Relaxed structures: BaPbTi2O6

Hydrostatic pressure was applied to BaPbTi2O6. The atoms and the lattice relaxed at each pressure.

BaPbTi2O6 (Amm2), at 3 GPa, relaxed in PBEsol (VASP):
{"group": "Amm2", "cell": {"a": 7.826, "b": 5.588, "c": 5.622}, "sites": [["Ba", "2a", 0, 0, 0.9998], ["O", "2a", 0, 0, 0.4895], ["O", "2b", 0.5, 0, 0.4748], ["O", "8f", 0.2535, 0.2499, 0.7343], ["Pb", "2b", 0.5, 0, 0.0313], ["Ti", "4c", 0.2531, 0, 0.5137]]}

BaPbTi2O6 (Amm2), at 6 GPa, relaxed in PBEsol (VASP):
{"group": "Amm2", "cell": {"a": 7.799, "b": 5.551, "c": 5.571}, "sites": [["Ba", "2a", 0, 0, 0.9989], ["O", "2a", 0, 0, 0.4907], ["O", "2b", 0.5, 0, 0.4781], ["O", "8f", 0.2537, 0.2495, 0.2367], ["Pb", "2b", 0.5, 0, 0.0242], ["Ti", "4c", 0.2532, 0, 0.5106]]}

BaPbTi2O6 (Amm2), at 9 GPa, relaxed in PBEsol (VASP):
{"group": "Amm2", "cell": {"a": 7.771, "b": 5.519, "c": 5.529}, "sites": [["Ba", "2a", 0, 0, 0.9981], ["O", "2a", 0, 0, 0.492], ["O", "2b", 0.5, 0, 0.482], ["O", "8f", 0.2539, 0.2492, 0.2391], ["Pb", "2b", 0.5, 0, 0.0169], ["Ti", "4c", 0.2533, 0, 0.5072]]}
